HfTa3Nb2Au2 (I4mm)

This crystal was modelled from Zr2NbAu (P4/mmm) by replacing Zr by Ta, then replacing 25% of the Ta by Hf in an ordered pattern.

The geometry is from r2SCAN (our DFT code, 500 eV cutoff) under symmetry constraints. Single-point runs followed with RPA@r2SCAN (VASP). Values from PBEsol (our DFT code) and the machine-learned potential PET-OMat-S follow a separate relaxation.

Computing times, on virtual CPUs of a shared AMD EPYC server
Method | k-points | One run
r2SCAN (our DFT code) | 8×8×8 | 79 s on 1 CPU
PBEsol (our DFT code) | 8×8×8 | 64 s on 1 CPU
MS1 (VASP) | 8×8×8 | not given
RPA@r2SCAN (VASP) | n/a | not given
PET-OMat-S | n/a | under 1 s on 1 CPU
PBEsol+DMFT (w2dynamics) | 8×8×8 | not given
One run is the wall time to compute the 8-atom cell from scratch, at fixed geometry with those k-points, plus any analysis of its bands, orbitals and charges, which differs between methods. The RPA's time for a cell covers about twenty starts of its program, on the primitive cell and several k-meshes, which count as one run. DMFT's k-points and times are for primitive cells, which can have fewer atoms, and one run covers its bands and all the iterations of its loop.

The RPA's numerical error is about 5 meV per atom in a crystal with a clear gap and 15 in one without, or at times three times that, so it doesn't resolve smaller differences. The density of states is a broadened average over interpolated bands, and can be 20% or more from the value at the Fermi level itself.

Tetragonal, I4mm (No. 107), with a = 4.791 Å, c = 12.656 Å
Hf 2a (0, 0, 0.1259)
Ta 2a (0, 0, 0.6171), 2a (0, 0, 0.3848), 2a (0, 0, 0.8770)
Nb 4b (0, 1/2, 0.4969)
Au 4b (0, 1/2, 0.2507)

Property | r2SCAN | PBEsol | RPA@r2SCAN | PET-OMat-S
Formation energy (eV/atom) | −0.120 | −0.132 | −0.087 | −0.121
Volume per atom (Å³) | 18.16 | 17.77 | n/a | 18.50
Bulk modulus (GPa) | n/a | 189 | n/a | 162
Density of states within 0.4 eV of E_F (states/eV per atom) | 0.82 | 0.85 | n/a | n/a
Shear modulus (GPa) | n/a | 56 | n/a | 46
Debye temperature from elasticity (K) | n/a | 246 | n/a | 224

It has no band gap in r2SCAN, and the states at the Fermi level are mainly Ta d and Nb d. Dynamical mean-field theory (PBEsol+DMFT in w2dynamics; U = 3 eV and J = 0.48 eV on Nb d) describes the paramagnet at 600 K. Such results depend on U and J. The paramagnet is a Fermi liquid. It has a mass enhancement of 1.0 and no large unscreened d moment.

At 0 K, r2SCAN finds a vibration that is very soft or unstable, though PBEsol finds no imaginary vibration at the zone centre. Its r2SCAN energy of mixing from Ta2NbAu and Hf2NbAu in the P4/mmm structure is −4 meV/atom. In RPA@r2SCAN (VASP), at the r2SCAN geometry, this crystal's energy of mixing from Ta2NbAu and Hf2NbAu in the P4/mmm structure is −1.8 meV/atom. Between two structures, the frozen 4f shell of Hf or Ta can add up to 5 meV per atom for each 1% by which their volumes differ.